Relaxed structures: Fe8N

The outermost plane of Fe on both faces of a (101) film of Fe8N was replaced by Al, Mn or Co. The film has 18 atoms in its cell. They relaxed, at the in-plane lattice that an earlier step gave it.

A (101) film of Fe8N, about 8 Å thick, spin-polarized, relaxed in PBEsol:
18
Lattice="4.995 -0.0001 0 -1.888 4.6244 0 0 0 19.547" pbc="T T F"
Fe 0.799 2.819 6.416
Fe 4.471 0.352 6.707
Fe 1.976 0.353 6.869
Fe 3.527 2.661 6.869
N 1.911 2.072 7.62
Fe 0.382 1.474 8.678
Fe 1.887 3.713 8.678
Fe -0.595 3.755 8.796
Fe 2.978 1.355 8.941
Fe 4.573 0.283 10.606
Fe 1.263 2.507 10.751
Fe 2.174 0.164 10.869
Fe 3.777 2.549 10.869
N -1.243 4.191 11.927
Fe 0.58 1.286 12.678
Fe 2.136 3.601 12.678
Fe 3.081 1.286 12.84
Fe -0.13 3.443 13.131

A (101) film of Fe8N, about 8 Å thick, with Al for the outermost Fe, spin-polarized, relaxed in PBEsol:
18
Lattice="4.995 -0.0001 0 -1.888 4.6244 0 0 0 19.7153" pbc="T T F"
Al 0.806 2.814 6.301
Fe 4.377 0.415 6.785
Fe 1.864 0.42 6.951
Fe 3.422 2.74 6.951
N 1.875 2.096 7.781
Fe 0.346 1.499 8.766
Fe 1.85 3.737 8.766
Fe -0.621 3.773 8.869
Fe 2.963 1.365 9.046
Fe 4.589 0.273 10.669
Fe 1.289 2.49 10.846
Fe 2.21 0.139 10.949
Fe 3.814 2.525 10.949
N -1.207 4.167 11.935
Fe 0.692 1.218 12.764
Fe 2.241 3.523 12.764
Fe 3.175 1.223 12.93
Al -0.137 3.448 13.414

A (101) film of Fe8N, about 8 Å thick, with Mn for the outermost Fe, spin-polarized, relaxed in PBEsol:
18
Lattice="4.995 -0.0001 0 -1.888 4.6244 0 0 0 19.7153" pbc="T T F"
Mn 0.85 2.785 6.354
Fe 4.462 0.358 6.819
Fe 1.971 0.35 6.985
Fe 3.528 2.668 6.985
N 1.9 2.079 7.677
Fe 0.373 1.481 8.757
Fe 1.877 3.719 8.757
Fe -0.59 3.752 8.886
Fe 2.963 1.365 9.029
Fe 4.588 0.273 10.686
Fe 1.259 2.51 10.829
Fe 2.184 0.157 10.958
Fe 3.787 2.543 10.958
N -1.231 4.183 12.039
Fe 0.586 1.288 12.73
Fe 2.136 3.595 12.73
Fe 3.09 1.28 12.896
Mn -0.181 3.478 13.361

A (101) film of Fe8N, about 8 Å thick, with Co for the outermost Fe, spin-polarized, relaxed in PBEsol:
18
Lattice="4.995 -0.0001 0 -1.888 4.6244 0 0 0 19.7153" pbc="T T F"
Co 0.735 2.862 6.647
Fe 4.447 0.368 6.809
Fe 1.931 0.391 6.899
Fe 3.474 2.688 6.899
N 1.908 2.074 7.727
Fe 0.41 1.46 8.795
Fe 1.91 3.693 8.795
Fe -0.596 3.756 8.848
Fe 3 1.34 9.015
Fe 4.552 0.298 10.701
Fe 2.147 0.178 10.92
Fe 1.264 2.506 10.867
Fe 3.753 2.57 10.92
N -1.239 4.188 11.988
Fe 0.626 1.247 12.816
Fe 2.189 3.574 12.816
Fe 3.105 1.27 12.907
Co -0.066 3.4 13.068
